Relaxed structures: MnAu6Zn

In MnAu6Zn, every Zn atom was replaced by Li or Cd. Each began in the structure of MnAu6Zn, and the atoms and the lattice relaxed within its symmetry.

MnAu6Li (C2/m), held on the lattice of MnAu6Zn, spin-polarized, relaxed in PBEsol (Quantum ESPRESSO):
{"group": "C2/m", "cell": {"a": 9.074, "b": 4.018, "c": 7.88, "beta": 115.35}, "sites": [["Au", "4i", 0.0009, 0.5, 0.2521], ["Au", "4i", 0.2476, 0, 0.3741], ["Au", "4i", 0.2494, 0, 0.8749], ["Li", "2c", 0, 0, 0.5], ["Mn", "2a", 0, 0, 0]]}
